Relaxed structures: Y5P4S

The outermost plane of Y on both faces of a (100) film of Y5P4S was replaced by Sc, In or La. The film has 20 atoms in its cell. They relaxed, at the in-plane lattice that an earlier step gave it.

A (100) film of Y5P4S, about 9 Å thick ({310} on the underlying cubic axes), relaxed in PBEsol:
20
Lattice="8.8188 0 0 0 5.5774 0 0 0 20.9628" pbc="T T F"
P 8.033 0 6.443
Y 8.139 2.789 6.655
P 1.876 2.789 7.331
Y 1.739 0 7.494
S 4.38 0 8.279
Y 4.36 2.789 8.417
Y 7.054 0 9.076
P 7.029 2.789 9.131
P 0.877 0 10.036
Y 0.894 2.789 10.027
Y 3.515 0 10.936
P 3.533 2.789 10.927
P 6.199 0 11.832
Y 6.175 2.789 11.887
Y 0.049 0 12.546
S 0.029 2.789 12.684
Y 2.671 2.789 13.469
P 2.533 0 13.632
Y 5.089 0 14.307
P 5.195 2.789 14.52

A (100) film of Y5P4S, about 9 Å thick ({310} on the underlying cubic axes), relaxed in r2SCAN:
20
Lattice="8.8188 0 0 0 5.5774 0 0 0 20.9628" pbc="T T F"
P 7.996 0 6.358
Y 8.117 2.789 6.574
P 1.874 2.789 7.258
Y 1.72 0 7.429
S 4.369 0 8.262
Y 4.348 2.789 8.4
Y 7.051 0 9.042
P 7.023 2.789 9.097
P 0.878 0 10.017
Y 0.892 2.789 10.002
P 3.531 2.789 10.946
Y 3.518 0 10.96
P 6.205 0 11.866
Y 6.178 2.789 11.921
Y 0.061 0 12.563
S 0.04 2.789 12.701
Y 2.69 2.789 13.534
P 2.535 0 13.705
Y 5.111 0 14.389
P 5.232 2.789 14.604

A (100) film of Y5P4S, about 9 Å thick ({310} on the underlying cubic axes), with Sc for the outermost Y, relaxed in PBEsol:
20
Lattice="8.8188 0 0 0 5.5774 0 0 0 21.0723" pbc="T T F"
P 8.029 0 6.561
Sc 8.199 2.789 6.884
P 1.826 2.789 7.406
Y 1.715 0 7.558
S 4.372 0 8.315
Y 4.353 2.789 8.438
Y 7.049 0 9.14
P 7.033 2.789 9.167
P 0.87 0 10.117
Y 0.89 2.789 10.103
Y 3.519 0 10.97
P 3.54 2.789 10.955
P 6.195 0 11.905
Y 6.179 2.789 11.932
Y 0.057 0 12.634
S 0.037 2.789 12.757
Y 2.695 2.789 13.514
P 2.583 0 13.667
Sc 5.029 0 14.188
P 5.199 2.789 14.511

A (100) film of Y5P4S, about 9 Å thick ({310} on the underlying cubic axes), with Sc for the outermost Y, relaxed in r2SCAN:
20
Lattice="8.8188 0 0 0 5.5774 0 0 0 21.0723" pbc="T T F"
P 7.992 0 6.481
Sc 8.176 2.789 6.811
P 1.819 2.789 7.338
Y 1.692 0 7.494
S 4.361 0 8.297
Y 4.342 2.789 8.416
Y 7.046 0 9.104
P 7.028 2.789 9.134
P 0.87 0 10.103
Y 0.887 2.789 10.079
Y 3.522 0 10.993
P 3.54 2.789 10.97
P 6.2 0 11.938
Y 6.182 2.789 11.969
Y 0.068 0 12.656
S 0.049 2.789 12.775
Y 2.717 2.789 13.578
P 2.59 0 13.734
Sc 5.052 0 14.262
P 5.236 2.789 14.591

A (100) film of Y5P4S, about 9 Å thick ({310} on the underlying cubic axes), with In for the outermost Y, relaxed in PBEsol:
20
Lattice="8.8188 0 0 0 5.5774 0 0 0 21.0723" pbc="T T F"
P 7.985 0 6.479
In 8.153 2.789 6.686
P 1.905 2.789 7.428
Y 1.707 0 7.479
S 4.362 0 8.358
Y 4.378 2.789 8.457
Y 7.041 0 9.078
P 7.014 2.789 9.224
Y 0.877 2.789 10.043
P 0.873 0 10.07
Y 3.533 0 11.029
P 3.536 2.789 11.003
P 6.215 0 11.848
Y 6.188 2.789 11.994
Y 0.032 0 12.615
S 0.047 2.789 12.714
P 2.505 0 13.644
Y 2.702 2.789 13.593
In 5.075 0 14.387
P 5.243 2.789 14.594

A (100) film of Y5P4S, about 9 Å thick ({310} on the underlying cubic axes), with In for the outermost Y, relaxed in r2SCAN:
20
Lattice="8.8188 0 0 0 5.5774 0 0 0 21.0723" pbc="T T F"
P 7.952 0 6.391
In 8.109 2.789 6.584
Y 1.675 0 7.393
P 1.891 2.789 7.374
S 4.351 0 8.339
Y 4.375 2.789 8.429
Y 7.039 0 9.033
P 7.009 2.789 9.204
Y 0.872 2.789 10.014
P 0.874 0 10.055
P 3.535 2.789 11.017
Y 3.538 0 11.058
P 6.219 0 11.868
Y 6.189 2.789 12.04
Y 0.035 0 12.644
S 0.058 2.789 12.733
P 2.519 0 13.698
Y 2.734 2.789 13.68
In 5.119 0 14.488
P 5.276 2.789 14.681

A (100) film of Y5P4S, about 9 Å thick ({310} on the underlying cubic axes), with La for the outermost Y, relaxed in PBEsol:
20
Lattice="8.8188 0 0 0 5.5774 0 0 0 21.0723" pbc="T T F"
P 8.082 0 6.548
La 8.053 2.789 6.468
P 1.876 2.789 7.36
Y 1.776 0 7.572
S 4.404 0 8.342
Y 4.352 2.789 8.481
Y 7.059 0 9.159
P 7.032 2.789 9.15
P 0.889 0 10.092
Y 0.885 2.789 10.06
Y 3.524 0 11.012
P 3.521 2.789 10.98
P 6.196 0 11.922
Y 6.17 2.789 11.913
Y 0.058 0 12.591
S 0.005 2.789 12.73
Y 2.634 2.789 13.5
P 2.533 0 13.712
P 5.146 2.789 14.525
La 5.176 0 14.604

A (100) film of Y5P4S, about 9 Å thick ({310} on the underlying cubic axes), with La for the outermost Y, relaxed in r2SCAN:
20
Lattice="8.8188 0 0 0 5.5774 0 0 0 21.0723" pbc="T T F"
La 8.031 2.789 6.373
P 8.043 0 6.46
P 1.883 2.789 7.282
Y 1.756 0 7.507
S 4.391 0 8.326
Y 4.341 2.789 8.469
Y 7.057 0 9.123
P 7.025 2.789 9.123
Y 0.884 2.789 10.033
P 0.891 0 10.07
Y 3.526 0 11.039
P 3.519 2.789 11.002
P 6.203 0 11.949
Y 6.171 2.789 11.949
Y 0.068 0 12.604
S 0.018 2.789 12.746
Y 2.653 2.789 13.565
P 2.527 0 13.791
P 5.186 2.789 14.613
La 5.197 0 14.699
